Relaxed structures: Ti4CN3

One point defect at a time was put into Ti4CN3: C vacancy; Ti vacancy (next to 3 C and 3 N). The perfect cell has 32 atoms. Its lattice was held, and the atoms relaxed.

A neutral C vacancy in Ti4CN3 (R-3m), 32-atom cell, relaxed in PBE (Quantum ESPRESSO):
{"group": "R-3m", "cell": {"a": 6.034, "c": 29.603}, "sites": [["C", "9e", 0, 0.5, 0], ["N", "3b", 0, 0, 0.5], ["N", "6c", 0, 0, 0.2497], ["N", "9d", 0, 0.5, 0.5], ["N", "18h", 0.0014, 0.5007, 0.7508], ["Ti", "6c", 0, 0, 0.1254], ["Ti", "6c", 0, 0, 0.3738], ["Ti", "18h", 0.0011, 0.5005, 0.1247], ["Ti", "18h", 0.0112, 0.5056, 0.3768]]}

A neutral Ti vacancy (next to 3 C and 3 N) in Ti4CN3 (R-3m), 32-atom cell, relaxed in PBE (Quantum ESPRESSO):
{"group": "R3m", "cell": {"a": 6.034, "c": 29.603}, "sites": [["C", "3a", 0, 0, 0.4996], ["C", "9b", 0.0067, 0.5033, 0.5008], ["N", "3a", 0, 0, 0.0005], ["N", "3a", 0, 0, 0.2508], ["N", "3a", 0, 0, 0.7498], ["N", "9b", 0.0004, 0.5002, 0.2514], ["N", "9b", 0.168, 0.3361, 0.3333], ["N", "9b", 0.1724, 0.3449, 0.0799], ["Ti", "3a", 0, 0, 0.3734], ["Ti", "3a", 0, 0, 0.6255], ["Ti", "3a", 0, 0, 0.8758], ["Ti", "9b", 0.0002, 0.5001, 0.6254], ["Ti", "9b", 0.0055, 0.5028, 0.873], ["Ti", "9b", 0.1678, 0.3355, 0.4589], ["Ti", "9b", 0.1708, 0.3415, 0.7104]]}
